Tetragonal Mg5Y3 from first principles

This crystal was derived from Mg5Sc3 (I4/mmm) by replacing Sc by Y.

Structure relaxed by r2SCAN in our DFT code. Relaxed separately: the hybrid HSE06 (our DFT code), PBEsol (our DFT code) and the machine-learned potential MACE-MPA-0.

Computing times, on virtual CPUs of a shared AMD EPYC server
Method | k-points | One run
r2SCAN (our DFT code) | 8×8×8 | 50 s on 1 CPU
r2SCAN (VASP) | 8×8×8 | not given
PBEsol (our DFT code) | 8×8×8 | 28 s on 1 CPU
HSE06 (our DFT code) | 7×7×7 | 44 s on 8 CPUs
MACE-MPA-0 | n/a | under 1 s on 1 CPU
One run is the wall time to compute the 8-atom cell from scratch, at fixed geometry with those k-points, plus any analysis of its bands, orbitals and charges, which differs between methods.

HSE06 tends to make a metal's bands too wide and its moments too large, so a GGA is often nearer to measurement. The density of states is a broadened average over interpolated bands, and can be 20% or more from the value at the Fermi level itself.

The crystal is tetragonal (I4/mmm). Its primitive cell in extended XYZ format, in Å:
8
Lattice="0 -5.246 0 -5.246 0 0 2.623 -2.623 -7.6168" pbc="T T T"
Mg -2.623 -2.623 0
Mg -2.623 -5.246 -5.813
Mg 0 -2.623 -1.804
Mg 0 -2.623 -5.813
Mg -2.623 -5.246 -1.804
Y 0 0 0
Y -2.623 -2.623 -3.692
Y 0 -5.246 -3.924

Property | r2SCAN | HSE06 | PBEsol | MACE-MPA-0
Formation energy (eV/atom) | −0.110 | −0.120 | −0.088 | −0.090
Volume per atom (Å³) | 26.20 | 26.25 | 25.39 | 26.16
Bulk modulus (GPa) | n/a | n/a | n/a | 42
Density of states at E_F (states/eV per atom) | 0.69 | 0.52 | 0.82 | n/a

It has no band gap in r2SCAN, and the states at the Fermi level are mainly Y d. It has none in HSE06 either.

At 0 K, MACE-MPA-0 finds no imaginary vibration in a supercell of 64 atoms.